Relaxed structures: MgZn5O6

One point defect at a time was put into MgZn5O6: O vacancy (site 4 of 6); Zn vacancy (site 3 of 5). The perfect cell has 36 atoms. Its lattice was held, and the atoms relaxed.

A neutral O vacancy (site 4 of 6) in MgZn5O6 (P3m1), 36-atom cell, relaxed in PBE (VASP):
{"group": "P31m", "cell": {"a": 5.7, "c": 15.826}, "sites": [["Mg", "3c", 0, 0.3351, 0.8302], ["O", "1a", 0, 0, 0.1258], ["O", "1a", 0, 0, 0.7945], ["O", "2b", "1/3", "2/3", 0.1289], ["O", "2b", "1/3", "2/3", 0.4625], ["O", "2b", "1/3", "2/3", 0.7913], ["O", "3c", 0, 0.3254, 0.2975], ["O", "3c", 0, 0.3292, 0.6234], ["O", "3c", 0, 0.3349, 0.9573], ["Zn", "1a", 0, 0, 0.3511], ["Zn", "1a", 0, 0, 0.6681], ["Zn", "1a", 0, 0, 0.9983], ["Zn", "2b", "1/3", "2/3", 0.0008], ["Zn", "2b", "1/3", "2/3", 0.3347], ["Zn", "2b", "1/3", "2/3", 0.6632], ["Zn", "3c", 0, 0.3064, 0.4958], ["Zn", "3c", 0, 0.3296, 0.1694]]}

A neutral Zn vacancy (site 3 of 5) in MgZn5O6 (P3m1), 36-atom cell, spin-polarized, relaxed in PBE (VASP):
{"group": "P31m", "cell": {"a": 5.7, "c": 15.826}, "sites": [["Mg", "1a", 0, 0, 0.8244], ["Mg", "2b", "1/3", "2/3", 0.8332], ["O", "1a", 0, 0, 0.2937], ["O", "1a", 0, 0, 0.6506], ["O", "1a", 0, 0, 0.9539], ["O", "2b", "1/3", "2/3", 0.29], ["O", "2b", "1/3", "2/3", 0.6285], ["O", "2b", "1/3", "2/3", 0.9595], ["O", "3c", 0, 0.6209, 0.4562], ["O", "3c", 0, 0.6598, 0.7971], ["O", "3c", 0, 0.6687, 0.1247], ["Zn", "1a", 0, 0, 0.1667], ["Zn", "2b", "1/3", "2/3", 0.1641], ["Zn", "2b", "1/3", "2/3", 0.5024], ["Zn", "3c", 0, 0.6652, 0.669], ["Zn", "3c", 0, 0.6662, 0.3344], ["Zn", "3c", 0, 0.6704, 0.9974]]}
